Relaxed structures: LuAu3

Films of LuAu3 with (100) faces were cut to different thicknesses. Each has the bulk's composition, and bare surfaces. The in-plane lattice was held at the bulk's, and all atoms relaxed.

The (100) surface of LuAu3 (Pmmn), 4.9 Å film, relaxed in r2SCAN:
8
Lattice="6.0599 0 0 0 5.0714 0 0 0 15.4563" pbc="T T F"
Au 1.527 3.804 6.148
Au 4.533 3.804 6.148
Au 0 1.268 6.521
Lu 3.03 1.268 6.93
Lu 0 3.804 8.526
Au 3.03 3.804 8.935
Au 1.503 1.268 9.309
Au 4.557 1.268 9.309

The (100) surface of LuAu3 (Pmmn), 4.9 Å film, relaxed in PBEsol:
8
Lattice="5.9539 0 0 0 5.0534 0 0 0 15.4563" pbc="T T F"
Au 1.48 3.79 6.176
Au 4.474 3.79 6.176
Au 0 1.263 6.595
Lu 2.977 1.263 6.889
Lu 0 3.79 8.567
Au 2.977 3.79 8.862
Au 1.497 1.263 9.28
Au 4.457 1.263 9.28

The (100) surface of LuAu3 (Pmmn), 4.9 Å film, relaxed in r2SCAN+rVV10:
8
Lattice="6.0021 0 0 0 5.0565 0 0 0 15.4563" pbc="T T F"
Au 1.507 3.792 6.152
Au 4.495 3.792 6.152
Au 0 1.264 6.552
Lu 3.001 1.264 6.916
Lu 0 3.792 8.54
Au 3.001 3.792 8.904
Au 1.494 1.264 9.305
Au 4.508 1.264 9.305

The (100) surface of LuAu3 (Pmmn), 7.4 Å film, relaxed in r2SCAN:
12
Lattice="6.0599 0 0 0 5.0714 0 0 0 17.9127" pbc="T T F"
Au 1.465 3.377 6.434
Au 4.594 3.377 6.434
Au 0 0.815 6.471
Lu 3.03 0.819 6.61
Au 1.521 1.685 8.956
Au 4.539 1.685 8.956
Au 3.03 4.212 8.956
Lu 0 4.251 8.956
Lu 3.03 0.819 11.302
Au 0 0.815 11.441
Au 1.465 3.377 11.479
Au 4.594 3.377 11.479

The (100) surface of LuAu3 (Pmmn), 7.4 Å film, relaxed in PBEsol:
12
Lattice="5.9539 0 0 0 5.0534 0 0 0 17.9127" pbc="T T F"
Au 0 0.817 6.509
Au 1.439 3.364 6.483
Au 4.515 3.364 6.483
Lu 2.977 0.814 6.598
Au 1.502 1.676 8.956
Au 4.452 1.676 8.956
Lu 0 4.237 8.956
Au 2.977 4.2 8.956
Lu 2.977 0.814 11.315
Au 0 0.817 11.404
Au 1.439 3.364 11.43
Au 4.515 3.364 11.43

The (100) surface of LuAu3 (Pmmn), 7.4 Å film, relaxed in r2SCAN+rVV10:
12
Lattice="6.0021 0 0 0 5.0565 0 0 0 17.9127" pbc="T T F"
Au 0 0.814 6.487
Au 1.453 3.366 6.451
Au 4.55 3.366 6.451
Lu 3.001 0.816 6.602
Au 1.509 1.68 8.956
Au 4.493 1.68 8.956
Lu 0 4.237 8.956
Au 3.001 4.203 8.956
Lu 3.001 0.816 11.31
Au 0 0.814 11.426
Au 1.453 3.366 11.462
Au 4.55 3.366 11.462

The (100) surface of LuAu3 (Pmmn), 9.8 Å film, relaxed in r2SCAN:
16
Lattice="6.0599 0 0 0 5.0714 0 0 0 20.369" pbc="T T F"
Au 1.461 3.46 6.378
Au 4.599 3.46 6.378
Au 0 0.925 6.482
Lu 3.03 0.901 6.594
Lu 0 4.276 8.878
Au 1.546 1.713 8.99
Au 4.514 1.713 8.99
Au 3.03 4.264 8.959
Au 0 0.807 11.41
Au 1.484 3.358 11.379
Au 4.576 3.358 11.379
Lu 3.03 0.796 11.491
Lu 0 4.171 13.775
Au 3.03 4.146 13.887
Au 1.569 1.611 13.991
Au 4.491 1.611 13.991

The (100) surface of LuAu3 (Pmmn), 9.8 Å film, relaxed in PBEsol:
16
Lattice="5.9539 0 0 0 5.0534 0 0 0 20.369" pbc="T T F"
Au 0 0.905 6.522
Au 1.43 3.432 6.461
Au 4.524 3.432 6.461
Lu 2.977 0.882 6.582
Au 2.977 4.248 8.945
Lu 0 4.272 8.921
Au 1.517 1.715 8.992
Au 4.437 1.715 8.992
Au 0 0.806 11.424
Lu 2.977 0.781 11.448
Au 1.46 3.338 11.377
Au 4.494 3.338 11.377
Au 2.977 4.149 13.847
Lu 0 4.172 13.787
Au 1.547 1.622 13.908
Au 4.407 1.622 13.908

The (100) surface of LuAu3 (Pmmn), 9.8 Å film, relaxed in r2SCAN+rVV10:
16
Lattice="6.0021 0 0 0 5.0565 0 0 0 20.369" pbc="T T F"
Au 1.447 3.441 6.414
Au 4.556 3.441 6.414
Au 0 0.914 6.502
Lu 3.001 0.889 6.588
Lu 0 4.269 8.899
Au 1.53 1.713 8.991
Au 4.472 1.713 8.991
Au 3.001 4.253 8.955
Au 0 0.803 11.414
Au 1.471 3.343 11.378
Au 4.531 3.343 11.378
Lu 3.001 0.788 11.47
Lu 0 4.167 13.781
Au 3.001 4.142 13.867
Au 1.555 1.616 13.955
Au 4.448 1.616 13.955
